Hexagonal HfNi6Si6 from first principles

The starting structure is that of ZrMn6Ge6 (P6/mmm), with Mn replaced by Ni, Ge replaced by Si, and Zr replaced by Hf.

Method
VASP relaxed the atoms and the lattice in PBE, with PBE PAW potentials (Si, Ni_pv, Hf_pv), a 520 eV cutoff, Gaussian smearing of 0.1 eV and 6×6×4 k-points along the computed cell's own vectors. The spins are collinear and spin–orbit coupling is left out, so no moment has an orbital part. An atom's moment is the part within a sphere round it, so the atoms' moments needn't add up to the cell's.

Computing times, on virtual CPUs of a shared server
Method | k-points | Work | Runs | Total CPU time
PBE (VASP) | 6×6×4 | 1 cell of 13 atoms, relaxed | 6 | 2 h
A total includes any relaxation, mostly from another method's geometry, and further runs for band edges, spin states, other properties or references, whose cells and meshes can differ.

The PBE formation energy is against the pure elements, each relaxed by the same method, and has no fitted corrections. In a test on known compounds, such values lay typically 0.05 eV per atom from measured enthalpies, and over 0.18 in one case of ten. It doesn't show whether the crystal is stable against other compounds.

Structure
The crystal is hexagonal, P6/mmm (No. 191), with a = 4.939 Å, c = 7.571 Å. These and the sites are of the conventional cell, and the computed one has 13 atoms.

Element | Site | Position | Spin moment in PBE (μB)
Si | 2e | 0, 0, 0.1558 | 0.00
Si | 2d | 1/3, 2/3, 1/2 | 0.00
Si | 2c | 1/3, 2/3, 0 | 0.00
Ni | 6i | 0, 1/2, 0.2493 | 0.00
Hf | 1b | 0, 0, 1/2 | 0.00

Results
Net spin moment of the 13-atom cell: PBE gives 0.00 μB
Formation energy: PBE gives −0.544 eV/atom
Volume: PBE gives 12.31 Å³ per atom

In PBE the state given has no atom with a moment of 0.1 μB or more, and no gap or one of under 0.1 eV. Its spins started with sizes of 1.5 μB on Ni. The crystal was first relaxed from a start with parallel spins, and two other patterns of signs were then tried at that geometry. Both ended with much the same moments as the first. An order that wasn't tried may lie lower. The relaxation kept the symmetry of the atoms and their starting spins. Any distortions of under 0.02 Å were then averaged out.